Computed properties of Hg4STe3 (P3m1)

This crystal was modelled from Zn4STe3 (P3m1; itself made from ZnTe by substitution) by replacing Zn by Hg.

Structure relaxed by r2SCAN in our DFT code. Also run on that structure: the hybrid r2SCAN0 (our DFT code). Relaxed separately: PBEsol (our DFT code) and the machine-learned potential PET-MAD-S 1.6.

Computing times, on virtual CPUs of a shared AMD EPYC server
Method | k-points | One run
r2SCAN (our DFT code) | 6×6×2 | 49 s on 1 CPU
PBEsol (our DFT code) | 6×6×2 | 19 s on 1 CPU
r2SCAN0 (our DFT code) | 4×4×1 | 2 min on 1 CPU
HSE06 (VASP) | 4×4×1 | not given
PET-MAD-S 1.6 | n/a | under 1 s on 1 CPU
One run is the wall time to compute the 8-atom cell from scratch, at fixed geometry with those k-points, plus any analysis of its bands, orbitals and charges, which differs between methods.

Spin-orbit coupling is left out of the properties listed below, though the crystal holds Hg and Te. The formation energy's elemental references include the S8 molecule. r2SCAN0 is a global hybrid on r2SCAN. r2SCAN0 typically makes a semiconductor's gap 0.7 eV too wide. A review of the runs doubts the band gap from r2SCAN0 (our DFT code), as the k-mesh, or the interpolation on it, may be too coarse.

The crystal is trigonal, P3m1 (No. 156), with a = 4.536 Å, c = 14.862 Å. Its sites are S 1b (1/3, 2/3, 0.4395); Hg 1a (0, 0, 0.0066), 1b (1/3, 2/3, 0.2668), 1a (0, 0, 0.4837), 1b (1/3, 2/3, 0.7454); Te 1a (0, 0, 0.1966), 1a (0, 0, 0.6755), 1b (1/3, 2/3, 0.9360).

Band gap (eV): r2SCAN gives 0.00, PBEsol gives 0.00, r2SCAN0 gives 0.40
Formation energy (eV/atom): r2SCAN gives −0.169, PBEsol gives −0.123, PET-MAD-S 1.6 gives −0.183
Volume per atom (Å³): r2SCAN gives 33.11, PBEsol gives 32.15, PET-MAD-S 1.6 gives 33.17
Bulk modulus (GPa): PBEsol gives 44
Shear modulus (GPa): PBEsol gives 13
Debye temperature from elasticity (K): PBEsol gives 136

It has no band gap in r2SCAN. mBJ in the program VASP has no result, as it failed a test of convergence.

At 0 K, r2SCAN finds no imaginary vibration at the zone centre, though PET-MAD-S 1.6 finds a vibration that is very soft or unstable.